Computed properties of Sn5SiO12 (Cm)

This crystal was derived from SiO2 (Ibam) by replacing 83.3% of the Si by Sn in an ordered pattern.

Method
r2SCAN: meta-GGA DFT (our DFT code), gave the structure
G0W0@r2SCAN: many-body GW (VASP), at the r2SCAN geometry

Computing times, on virtual CPUs of a shared AMD EPYC server
Method | k-points | One run
r2SCAN (our DFT code) | 5×5×5 | 3.9 min on 1 CPU
DD-r2SCANH (our DFT code) | 3×3×3 | 2.2 min on 2 CPUs
HSE06 (our DFT code) | 4×4×4 | 1.7 min on 4 CPUs
G0W0@r2SCAN (VASP) | 3×3×3 | not given
One run is the wall time to compute the 18-atom cell from scratch, at fixed geometry with those k-points, plus any analysis of its bands, orbitals and charges, which differs between methods. One run of DD-r2SCANH (our DFT code) leaves out the run for its permittivity. Semilocal runs correct the energies, forces and stresses of HSE06 (our DFT code) for a coarse k-mesh, and a single run's time leaves them out.

An atom moved by 0.8 Å as the cell relaxed, so its bonds may not be those that it was built with. The cell's proportions changed by 47% as it relaxed. A machine-learned potential finds that this structure, once disturbed, distorts and gains at least 29 meV per atom. The G0W0@r2SCAN gap is rough, as its basis and k-mesh aren't fully converged.

Structure
The crystal is monoclinic (Cm). Its primitive cell in extended XYZ format, in Å:
18
Lattice="-1.999 6.4829 5.4325 1.999 -6.4829 5.4325 2.0657 6.5174 -5.4325" pbc="T T T"
O 1.019 4.024 5.433
O 1.131 2.851 0
O 1.066 8.931 0
O 1.154 -2.267 5.433
O 1.137 1.045 7.114
O 1.057 5.31 -1.372
O 1.057 5.31 1.372
O 1.137 1.045 3.751
O -0.925 5.29 3.689
O 2.978 1.103 1.537
O 0.979 7.585 3.896
O 1.074 -1.193 1.744
Sn 1.934 6.453 2.654
Sn 1.934 6.453 -2.654
Sn 1.037 1.981 5.433
Sn -1.016 4.461 5.433
Sn 3.121 2.267 0
Si 0.782 4.525 0

Properties
Property | Method and value
Band gap (eV) | r2SCAN gives 2.13, G0W0@r2SCAN gives 3.70
Volume per atom (Å³) | r2SCAN gives 15.95
Harmonic-mean electron mass (m_e) | r2SCAN gives 0.331

In r2SCAN the gap is indirect; the valence edge is mainly O p. The hybrid DD-r2SCANH in our DFT code disagrees on the band gap, giving 4.84 eV.

Stability
At 0 K, r2SCAN finds it unstable, with imaginary vibration at the zone centre (down to 85i cm⁻¹).